Relaxed structures: WMoO6

In WMoO6 at 5 GPa, every W atom was replaced by S, Cr or Te. Each began in the structure of WMoO6, and the atoms and the lattice relaxed at 5 GPa within its symmetry.

SMoO6 (P4/mmm), at 5 GPa, relaxed in PBEsol (GPAW):
{"group": "P4/mmm", "cell": {"a": 3.639, "c": 6.928}, "sites": [["Mo", "1b", 0, 0, 0.5], ["O", "2e", 0, 0.5, 0.5], ["O", "2f", 0, 0.5, 0], ["O", "2g", 0, 0, 0.2275], ["S", "1a", 0, 0, 0]]}

CrMoO6 (P4/mmm), at 5 GPa, spin-polarized, relaxed in PBEsol (GPAW):
{"group": "P4/mmm", "cell": {"a": 3.676, "c": 7.301}, "sites": [["Cr", "1a", 0, 0, 0], ["Mo", "1b", 0, 0, 0.5], ["O", "2e", 0, 0.5, 0.5], ["O", "2f", 0, 0.5, 0], ["O", "2g", 0, 0, 0.243]]}

TeMoO6 (P4/mmm), at 5 GPa, relaxed in PBEsol (GPAW):
{"group": "P4/mmm", "cell": {"a": 3.745, "c": 7.483}, "sites": [["Mo", "1b", 0, 0, 0.5], ["O", "2e", 0, 0.5, 0.5], ["O", "2f", 0, 0.5, 0], ["O", "2g", 0, 0, 0.2503], ["Te", "1a", 0, 0, 0]]}
